Relaxed structures: MgPd5As

In MgPd5As, every Mg atom was replaced by Zn, Cd or In. Each began in the structure of MgPd5As, and the atoms and the lattice relaxed within its symmetry.

MgPd5As (P4/mmm), relaxed in r2SCAN-L (VASP):
{"group": "P4/mmm", "cell": {"a": 4.002, "c": 7.031}, "sites": [["As", "1d", 0.5, 0.5, 0.5], ["Mg", "1a", 0, 0, 0], ["Pd", "1c", 0.5, 0.5, 0], ["Pd", "4i", 0, 0.5, 0.2833]]}

MgPd5As (P4/mmm), relaxed in AM05 (SIESTA):
{"group": "P4/mmm", "cell": {"a": 3.953, "c": 6.943}, "sites": [["As", "1d", 0.5, 0.5, 0.5], ["Mg", "1a", 0, 0, 0], ["Pd", "1c", 0.5, 0.5, 0], ["Pd", "4i", 0, 0.5, 0.2826]]}

ZnPd5As (P4/mmm), relaxed in PBEsol (our DFT code):
{"group": "P4/mmm", "cell": {"a": 3.934, "c": 6.806}, "sites": [["As", "1d", 0.5, 0.5, 0.5], ["Pd", "1c", 0.5, 0.5, 0], ["Pd", "4i", 0, 0.5, 0.2802], ["Zn", "1a", 0, 0, 0]]}

ZnPd5As (P4/mmm), relaxed in r2SCAN-L (VASP):
{"group": "P4/mmm", "cell": {"a": 3.995, "c": 6.909}, "sites": [["As", "1d", 0.5, 0.5, 0.5], ["Pd", "1c", 0.5, 0.5, 0], ["Pd", "4i", 0, 0.5, 0.2793], ["Zn", "1a", 0, 0, 0]]}

ZnPd5As (P4/mmm), relaxed in HSE06 (our DFT code):
{"group": "P4/mmm", "cell": {"a": 3.969, "c": 6.825}, "sites": [["As", "1d", 0.5, 0.5, 0.5], ["Pd", "1c", 0.5, 0.5, 0], ["Pd", "4i", 0, 0.5, 0.2839], ["Zn", "1a", 0, 0, 0]]}

ZnPd5As (P4/mmm), relaxed in AM05 (SIESTA):
{"group": "P4/mmm", "cell": {"a": 3.936, "c": 6.818}, "sites": [["As", "1d", 0.5, 0.5, 0.5], ["Pd", "1c", 0.5, 0.5, 0], ["Pd", "4i", 0, 0.5, 0.2768], ["Zn", "1a", 0, 0, 0]]}

CdPd5As (P4/mmm), relaxed in r2SCAN-L (VASP):
{"group": "P4/mmm", "cell": {"a": 4.042, "c": 7.091}, "sites": [["As", "1d", 0.5, 0.5, 0.5], ["Cd", "1a", 0, 0, 0], ["Pd", "1c", 0.5, 0.5, 0], ["Pd", "4i", 0, 0.5, 0.2892]]}

CdPd5As (P4/mmm), relaxed in HSE06 (our DFT code):
{"group": "P4/mmm", "cell": {"a": 4.012, "c": 7.003}, "sites": [["As", "1d", 0.5, 0.5, 0.5], ["Cd", "1a", 0, 0, 0], ["Pd", "1c", 0.5, 0.5, 0], ["Pd", "4i", 0, 0.5, 0.2931]]}

InPd5As (P4/mmm), relaxed in r2SCAN-L (VASP):
{"group": "P4/mmm", "cell": {"a": 4.045, "c": 7.08}, "sites": [["As", "1d", 0.5, 0.5, 0.5], ["In", "1a", 0, 0, 0], ["Pd", "1c", 0.5, 0.5, 0], ["Pd", "4i", 0, 0.5, 0.2874]]}

InPd5As (P4/mmm), relaxed in HSE06 (our DFT code):
{"group": "P4/mmm", "cell": {"a": 4.006, "c": 7.016}, "sites": [["As", "1d", 0.5, 0.5, 0.5], ["In", "1a", 0, 0, 0], ["Pd", "1c", 0.5, 0.5, 0], ["Pd", "4i", 0, 0.5, 0.2904]]}

ZnPd5As (P4/mmm), held on the lattice of MgPd5As, relaxed in r2SCAN (our DFT code):
{"group": "P4/mmm", "cell": {"a": 3.971, "c": 6.986}, "sites": [["As", "1d", 0.5, 0.5, 0.5], ["Pd", "1c", 0.5, 0.5, 0], ["Pd", "4i", 0, 0.5, 0.2804], ["Zn", "1a", 0, 0, 0]]}

ZnPd5As (P4/mmm), held on the lattice of MgPd5As, relaxed in PBEsol (our DFT code):
{"group": "P4/mmm", "cell": {"a": 3.948, "c": 6.928}, "sites": [["As", "1d", 0.5, 0.5, 0.5], ["Pd", "1c", 0.5, 0.5, 0], ["Pd", "4i", 0, 0.5, 0.2805], ["Zn", "1a", 0, 0, 0]]}

ZnPd5As (P4/mmm), held on the lattice of MgPd5As, relaxed in r2SCAN-L (VASP):
{"group": "P4/mmm", "cell": {"a": 4.002, "c": 7.031}, "sites": [["As", "1d", 0.5, 0.5, 0.5], ["Pd", "1c", 0.5, 0.5, 0], ["Pd", "4i", 0, 0.5, 0.2796], ["Zn", "1a", 0, 0, 0]]}

ZnPd5As (P4/mmm), held on the lattice of MgPd5As, relaxed in HSE06 (our DFT code):
{"group": "P4/mmm", "cell": {"a": 3.983, "c": 6.922}, "sites": [["As", "1d", 0.5, 0.5, 0.5], ["Pd", "1c", 0.5, 0.5, 0], ["Pd", "4i", 0, 0.5, 0.2848], ["Zn", "1a", 0, 0, 0]]}
